Crystal record: GaGe2Sb (I-42d)

The starting structure is a calculated one from the Alexandria database (agm002831768).

How was it computed?
r2SCAN: meta-GGA DFT, gave the structure
PBEsol: plane-wave DFT, relaxed for itself
PET-OMat-S: machine-learned potential, relaxed for itself

Computing times, on virtual CPUs of a shared Intel Xeon server
Method | k-points | One run
r2SCAN | 8×8×8 | 3.5 min on 2 CPUs
PBEsol | 8×8×8 | 2.7 min on 2 CPUs
r2SCAN+SOC | 8×8×8 | 13 min on 2 CPUs
HSE06 | 8×8×8 | 5.4 min on 16 CPUs
PET-OMat-S | n/a | under 1 s on 1 CPU
One run is the wall time to compute the 8-atom cell from scratch, at fixed geometry with those k-points, plus any analysis of its bands, orbitals and charges, which differs between methods.

The hardness isn't simulated, but is estimated as 0.151 times the shear modulus, by Teter's empirical rule. In tests on known covalent crystals, that was typically within 20% of the measured hardness, and at times 50% off. It leaves out the hardening of real samples by alloying, dopants and other defects. The density of states is a broadened average over interpolated bands, and can be 20% or more from the value at the Fermi level itself.

Where are the atoms?
The crystal is tetragonal (I-42d). Its primitive cell in fractional coordinates:
a, b, c = 7.271, 7.271, 7.271 Å; α, β, γ = 131.98°, 131.98°, 70.27°
Ga 0.75 0.25 0.5
Ga 0 0 0
Ge 0.6545 0.625 0.5295
Ge 0.375 0.9045 0.0295
Ge 0.0955 0.125 0.4705
Ge 0.875 0.3455 0.9705
Sb 0.25 0.75 0.5
Sb 0.5 0.5 0

What does the calculation predict?
Property | Method and value
Formation energy (eV/atom) | r2SCAN gives −0.006, PBEsol gives 0.034, PET-OMat-S gives 0.021
Volume per atom (Å³) | r2SCAN gives 26.03, PBEsol gives 25.87, PET-OMat-S gives 27.23
Bulk modulus (GPa) | r2SCAN gives 58, PBEsol gives 56, PET-OMat-S gives 45
Vickers hardness estimate (GPa) | r2SCAN gives 6.0, PBEsol gives 5.2, PET-OMat-S gives 4.2
Density of states within 0.4 eV of E_F (states/eV per atom) | r2SCAN gives 0.04, PBEsol gives 0.07

It has no band gap in r2SCAN.

What is known of its stability?
At 0 K, PBEsol finds no imaginary vibration at the zone centre.